Trigonal La2YLuO6 from first principles

The starting structure is that of La2O3 (P-3m1), with 1/4 of the La replaced by Y and 1/4 of the La replaced by Lu in one ordered arrangement.

PBEsol: plane-wave DFT (VASP), gave the structure
HSE06@PBE: hybrid DFT (GPAW), at the PBEsol geometry
SevenNet-l3i5: machine-learned potential, relaxed for itself

Computing times, on virtual CPUs of a shared server
Method | k-points | One run
PBEsol (VASP) | 8×8×2 | not given
r2SCAN+rVV10 (VASP) | 8×8×2 | not given
HSE06@PBE (GPAW) | 5×5×1 | 2.5 min on 4 CPUs
SevenNet-l3i5 | n/a | under 1 s on 1 CPU
One run is the wall time to compute the 10-atom cell from scratch, at fixed geometry with those k-points, plus any analysis of its bands, orbitals and charges, which differs between methods.

The HSE06@PBE k-mesh misses a band edge, which was reached by a step of 0.13 eV along the PBEsol bands. PBEsol (VASP): With the Lu_3 pseudopotential, Lu's bonds to O and F come out up to about 1% shorter than in all-electron runs with the same functional, and volumes up to 4% smaller.

data_La2YLuO6
_symmetry_space_group_name_H-M 'P3m1'
_symmetry_Int_Tables_number 156
_cell_length_a 3.755
_cell_length_b 3.755
_cell_length_c 11.763
_cell_angle_alpha 90
_cell_angle_beta 90
_cell_angle_gamma 120
loop_
_atom_site_label
_atom_site_fract_x
_atom_site_fract_y
_atom_site_fract_z
O1 0.3333 0.6667 0.1812
O2 0 0 0.332
O3 0.6667 0.3333 0.9952
O4 0.3333 0.6667 0.6884
O5 0 0 0.8364
O6 0.6667 0.3333 0.5017
Y1 0.3333 0.6667 0.3684
La1 0 0 0.1107
La2 0 0 0.6177
Lu1 0.3333 0.6667 0.8684

La has 7 O at 2.32 to 2.60 Å; Y has 7 O at 2.20 to 2.67 Å; Lu has 7 O at 2.12 to 2.63 Å.

At 0 K, SevenNet-l3i5 finds it unstable against strain.

Band gap (eV): PBEsol gives 4.05, HSE06@PBE gives 5.97
Formation energy (eV/atom): PBEsol gives −3.573, SevenNet-l3i5 gives −3.454
Volume per atom (Å³): PBEsol gives 14.36, SevenNet-l3i5 gives 15.02
Harmonic-mean electron mass (m_e): PBEsol gives 1.030

In PBEsol the gap is indirect; the valence edge is mainly O p.